Relaxed structures: SrCaPd2O6

A uniaxial stress strained SrCaPd2O6 along [010]. Positive strain is tensile. Indices refer to the conventional cell of the ordered crystal (Amm2). The atoms and the rest of the lattice relaxed, so that the only stress is the imposed one.

SrCaPd2O6 (Amm2), -0.8% uniaxial strain along [010], relaxed in r2SCAN (VASP):
{"group": "Amm2", "cell": {"a": 7.513, "b": 3.114, "c": 10.044}, "sites": [["Ca", "2a", 0, 0, 0.7471], ["O", "2a", 0, 0, 0.0763], ["O", "2b", 0.5, 0, 0.9325], ["O", "4c", 0.1983, 0, 0.3722], ["O", "4c", 0.287, 0, 0.6258], ["Pd", "4c", 0.2452, 0, 0.9999], ["Sr", "2b", 0.5, 0, 0.2485]]}

SrCaPd2O6 (Amm2), -0.8% uniaxial strain along [010], relaxed in PBEsol (Quantum ESPRESSO):
{"group": "Amm2", "cell": {"a": 7.48, "b": 3.115, "c": 9.955}, "sites": [["Ca", "2a", 0, 0, 0.7471], ["O", "2a", 0, 0, 0.0783], ["O", "2b", 0.5, 0, 0.9303], ["O", "4c", 0.1987, 0, 0.3714], ["O", "4c", 0.2874, 0, 0.6268], ["Pd", "4c", 0.2455, 0, 0.9999], ["Sr", "2b", 0.5, 0, 0.2482]]}

SrCaPd2O6 (Amm2), -1.6% uniaxial strain along [010], relaxed in r2SCAN (VASP):
{"group": "Amm2", "cell": {"a": 7.515, "b": 3.089, "c": 10.081}, "sites": [["Ca", "2a", 0, 0, 0.7472], ["O", "2a", 0, 0, 0.0759], ["O", "2b", 0.5, 0, 0.9329], ["O", "4c", 0.1982, 0, 0.3719], ["O", "4c", 0.2871, 0, 0.626], ["Pd", "4c", 0.2452, 0, 0.9998], ["Sr", "2b", 0.5, 0, 0.2486]]}

SrCaPd2O6 (Amm2), -1.6% uniaxial strain along [010], relaxed in PBEsol (Quantum ESPRESSO):
{"group": "Amm2", "cell": {"a": 7.484, "b": 3.09, "c": 9.991}, "sites": [["Ca", "2a", 0, 0, 0.7473], ["O", "2a", 0, 0, 0.0779], ["O", "2b", 0.5, 0, 0.9307], ["O", "4c", 0.1985, 0, 0.371], ["O", "4c", 0.2875, 0, 0.627], ["Pd", "4c", 0.2454, 0, 0.9999], ["Sr", "2b", 0.5, 0, 0.2483]]}

SrCaPd2O6 (Amm2), -2.4% uniaxial strain along [010], relaxed in r2SCAN (VASP):
{"group": "Amm2", "cell": {"a": 7.517, "b": 3.064, "c": 10.118}, "sites": [["Ca", "2a", 0, 0, 0.7473], ["O", "2a", 0, 0, 0.0756], ["O", "2b", 0.5, 0, 0.9332], ["O", "4c", 0.1981, 0, 0.3715], ["O", "4c", 0.2872, 0, 0.6262], ["Pd", "4c", 0.2452, 0, 0.9998], ["Sr", "2b", 0.5, 0, 0.2488]]}

SrCaPd2O6 (Amm2), -2.4% uniaxial strain along [010], relaxed in PBEsol (Quantum ESPRESSO):
{"group": "Amm2", "cell": {"a": 7.486, "b": 3.065, "c": 10.028}, "sites": [["Ca", "2a", 0, 0, 0.7474], ["O", "2a", 0, 0, 0.0776], ["O", "2b", 0.5, 0, 0.9311], ["O", "4c", 0.1984, 0, 0.3706], ["O", "4c", 0.2876, 0, 0.6273], ["Pd", "4c", 0.2454, 0, 0.9999], ["Sr", "2b", 0.5, 0, 0.2484]]}

SrCaPd2O6 (Amm2), -2.4% uniaxial strain along [010], other dimensions held, relaxed in r2SCAN (VASP):
{"group": "Amm2", "cell": {"a": 7.511, "b": 3.064, "c": 10.009}, "sites": [["Ca", "2a", 0, 0, 0.7479], ["O", "2a", 0, 0, 0.0752], ["O", "2b", 0.5, 0, 0.9338], ["O", "4c", 0.1981, 0, 0.3707], ["O", "4c", 0.2867, 0, 0.627], ["Pd", "4c", 0.245, 0, 0.9998], ["Sr", "2b", 0.5, 0, 0.2482]]}

SrCaPd2O6 (Amm2), -2.4% uniaxial strain along [010], other dimensions held, relaxed in PBEsol (Quantum ESPRESSO):
{"group": "Amm2", "cell": {"a": 7.478, "b": 3.065, "c": 9.919}, "sites": [["Ca", "2a", 0, 0, 0.7481], ["O", "2a", 0, 0, 0.0773], ["O", "2b", 0.5, 0, 0.9316], ["O", "4c", 0.1984, 0, 0.3697], ["O", "4c", 0.2871, 0, 0.6281], ["Pd", "4c", 0.2453, 0, 0.9998], ["Sr", "2b", 0.5, 0, 0.2478]]}
